Relaxed structures: TiVRh

Hydrostatic pressure was applied to TiVRh. The atoms and the lattice relaxed at each pressure.

TiVRh (P2/c), at 5 GPa, relaxed in r2SCAN:
{"group": "P2/c", "cell": {"a": 6.019, "b": 6.122, "c": 9.608, "beta": 108.43}, "sites": [["Rh", "4g", 0.3129, 0.3687, 0.9017], ["Rh", "4g", 0.3175, 0.12, 0.4056], ["Ti", "2e", 0, 0.3747, 0.25], ["Ti", "2f", 0.5, 0.3688, 0.25], ["Ti", "4g", 0.1775, 0.3626, 0.5741], ["V", "2e", 0, 0.1226, 0.75], ["V", "2f", 0.5, 0.1169, 0.75], ["V", "4g", 0.171, 0.1116, 0.0825]]}

TiVRh (P2/c), at 5 GPa, relaxed in PBEsol:
{"group": "P2/c", "cell": {"a": 5.993, "b": 6.055, "c": 9.537, "beta": 108.54}, "sites": [["Rh", "4g", 0.3137, 0.3686, 0.9047], ["Rh", "4g", 0.3171, 0.1197, 0.4072], ["Ti", "2e", 0, 0.3748, 0.25], ["Ti", "2f", 0.5, 0.3687, 0.25], ["Ti", "4g", 0.1765, 0.3641, 0.5768], ["V", "2e", 0, 0.1232, 0.75], ["V", "2f", 0.5, 0.1176, 0.75], ["V", "4g", 0.1704, 0.1131, 0.0842]]}

TiVRh (P2/c), at 5 GPa, relaxed in HSE06:
{"group": "P2/c", "cell": {"a": 5.961, "b": 6.16, "c": 9.598, "beta": 108.64}, "sites": [["Rh", "4g", 0.3107, 0.3693, 0.8964], ["Rh", "4g", 0.3181, 0.121, 0.4037], ["Ti", "2e", 0, 0.377, 0.25], ["Ti", "2f", 0.5, 0.3677, 0.25], ["Ti", "4g", 0.1797, 0.3585, 0.5705], ["V", "2e", 0, 0.1225, 0.75], ["V", "2f", 0.5, 0.1151, 0.75], ["V", "4g", 0.1704, 0.107, 0.0809]]}

TiVRh (P2/c), at 10 GPa, relaxed in r2SCAN:
{"group": "P2/c", "cell": {"a": 5.986, "b": 6.058, "c": 9.544, "beta": 108.53}, "sites": [["Rh", "4g", 0.3135, 0.3692, 0.9031], ["Rh", "4g", 0.3177, 0.1203, 0.4064], ["Ti", "2e", 0, 0.3743, 0.25], ["Ti", "2f", 0.5, 0.3692, 0.25], ["Ti", "4g", 0.1768, 0.3637, 0.5754], ["V", "2e", 0, 0.1228, 0.75], ["V", "2f", 0.5, 0.1172, 0.75], ["V", "4g", 0.171, 0.1126, 0.0831]]}

TiVRh (P2/c), at 10 GPa, relaxed in PBEsol:
{"group": "P2/c", "cell": {"a": 5.957, "b": 6.0, "c": 9.471, "beta": 108.59}, "sites": [["Rh", "4g", 0.3144, 0.369, 0.9058], ["Rh", "4g", 0.3174, 0.12, 0.4079], ["Ti", "2e", 0, 0.3745, 0.25], ["Ti", "2f", 0.5, 0.369, 0.25], ["Ti", "4g", 0.1759, 0.3648, 0.5778], ["V", "2e", 0, 0.1234, 0.75], ["V", "2f", 0.5, 0.1179, 0.75], ["V", "4g", 0.1703, 0.1139, 0.0846]]}

TiVRh (P2/c), at 10 GPa, relaxed in HSE06:
{"group": "P2/c", "cell": {"a": 5.931, "b": 6.095, "c": 9.535, "beta": 108.71}, "sites": [["Rh", "4g", 0.3113, 0.3695, 0.8978], ["Rh", "4g", 0.3186, 0.1213, 0.4044], ["Ti", "2e", 0, 0.3761, 0.25], ["Ti", "2f", 0.5, 0.3684, 0.25], ["Ti", "4g", 0.1789, 0.3597, 0.5715], ["V", "2e", 0, 0.1225, 0.75], ["V", "2f", 0.5, 0.1154, 0.75], ["V", "4g", 0.1704, 0.1083, 0.0813]]}

TiVRh (P2/c), at 20 GPa, relaxed in r2SCAN:
{"group": "P2/c", "cell": {"a": 5.922, "b": 5.957, "c": 9.426, "beta": 108.66}, "sites": [["Rh", "4g", 0.3145, 0.3697, 0.9052], ["Rh", "4g", 0.318, 0.1207, 0.4078], ["Ti", "2e", 0, 0.3738, 0.25], ["Ti", "2f", 0.5, 0.3697, 0.25], ["Ti", "4g", 0.1758, 0.3651, 0.5774], ["V", "2e", 0, 0.1231, 0.75], ["V", "2f", 0.5, 0.1178, 0.75], ["V", "4g", 0.1708, 0.114, 0.0841]]}

TiVRh (P2/c), at 20 GPa, relaxed in PBEsol:
{"group": "P2/c", "cell": {"a": 5.89, "b": 5.91, "c": 9.351, "beta": 108.64}, "sites": [["Rh", "4g", 0.3154, 0.3695, 0.9075], ["Rh", "4g", 0.318, 0.1205, 0.409], ["Ti", "2e", 0, 0.3742, 0.25], ["Ti", "2f", 0.5, 0.3696, 0.25], ["Ti", "4g", 0.1748, 0.3659, 0.5795], ["V", "2e", 0, 0.1235, 0.75], ["V", "2f", 0.5, 0.1185, 0.75], ["V", "4g", 0.1699, 0.115, 0.0855]]}

TiVRh (P2/c), at 20 GPa, relaxed in HSE06:
{"group": "P2/c", "cell": {"a": 5.882, "b": 5.977, "c": 9.426, "beta": 108.88}, "sites": [["Rh", "4g", 0.3123, 0.37, 0.9003], ["Rh", "4g", 0.319, 0.1218, 0.4058], ["Ti", "2e", 0, 0.3748, 0.25], ["Ti", "2f", 0.5, 0.3695, 0.25], ["Ti", "4g", 0.1774, 0.3618, 0.5733], ["V", "2e", 0, 0.1226, 0.75], ["V", "2f", 0.5, 0.1158, 0.75], ["V", "4g", 0.1705, 0.1107, 0.0824]]}
